Crystal record: CdNiSn2N4 (I-4)

CdNiSn2N4 was built from ZnSnN2 (I-42d) by replacing Zn by Ni, then making a 1 + 1 superlattice of Ni and Cd (001) planes (on the ordered crystal's own axes).

We optimised the atoms and lattice with plane-wave r2SCAN in VASP, keeping the symmetry. For comparison we relaxed it with PBEsol (VASP), the machine-learned potential SevenNet-l3i5 and LAK (VASP).

Computing times, on virtual CPUs of a shared Intel Xeon server
Method | k-points | One run
r2SCAN (VASP) | 8×8×8 | not given
PBEsol (VASP) | 8×8×8 | not given
LAK (VASP) | 8×8×8 | not given
HSE06 (VASP) | 5×5×5 | not given
SevenNet-l3i5 | n/a | 1.5 s on 1 CPU
PBEsol+DMFT (w2dynamics) | 8×8×8 | 20 min on 8 CPUs
One run is the wall time to compute the 8-atom cell from scratch, at fixed geometry with those k-points, plus any analysis of its bands, orbitals and charges, which differs between methods. DMFT's k-points and times are for primitive cells, which can have fewer atoms, and one run covers its bands and all the iterations of its loop.

r2SCAN tends to overstate a metal's moments. Optical values are for the mean permittivity over polarisations, from direct transitions, broadened by 0.1 eV or more, and lack excitons, local fields and phonons. They have a k-mesh of their own (12×12×12), which can leave them a few per cent off. Free electrons have Gaussian fillings of 0.2 eV here, and an assumed damping of 0.1 eV. In tests on known metals, the reflectance of orange or red light was typically 5 points off, but up to 30 in coloured ones such as copper and gold. Where d or f shells are partly filled, semilocal DFT can put their empty levels several eV too low, or make an insulator a metal, and the spectrum is then far off. In tests on known crystals, the index and extinction at 193 nm were typically 0.1 off, and at times 0.6. The spins were started parallel, and another order may lie lower.

Tetragonal, I-4 (No. 82), with a = 4.915 Å, c = 9.524 Å
N 8g (0.227, 0.259, 0.114)
Cd 2d (1/2, 0, 1/4)
Ni 2a (0, 0, 0)
Sn 2c (0, 1/2, 1/4), 2b (0, 0, 1/2)

Formation energy (eV/atom): r2SCAN gives 0.223, PBEsol gives 0.272, SevenNet-l3i5 gives 0.333, LAK gives 0.157
Spin moment per atom (μB): r2SCAN gives 0.25, PBEsol gives 0.25, LAK gives 0.25
Volume per atom (Å³): r2SCAN gives 14.38, PBEsol gives 14.19, SevenNet-l3i5 gives 14.79, LAK gives 14.90
Reflectance at 589 nm (%): r2SCAN gives 20.9, PBEsol gives 26.7
Refractive index at 589 nm: r2SCAN gives 2.35, PBEsol gives 2.77
Extinction coefficient at 193 nm: r2SCAN gives 1.19, PBEsol gives 1.26
Bulk modulus (GPa): SevenNet-l3i5 gives 129

It has no band gap in r2SCAN, and the states at the Fermi level are mainly Ni d. Dynamical mean-field theory (PBEsol+DMFT in w2dynamics; U = 8.9 eV and J = 0.93 eV on Ni d; a static U of 6 eV on N p) describes the paramagnet at 600 K. Such results depend on U and J, and some true Mott insulators stay metals. The paramagnet is a metal whose quasiparticles are damped, so its mass enhancement is rough. It has a mass enhancement of 1.8 and unscreened d moments of up to 1.9 μB.

At 0 K, SevenNet-l3i5 finds no imaginary vibration in a supercell of 64 atoms. In r2SCAN it is unstable against its elements.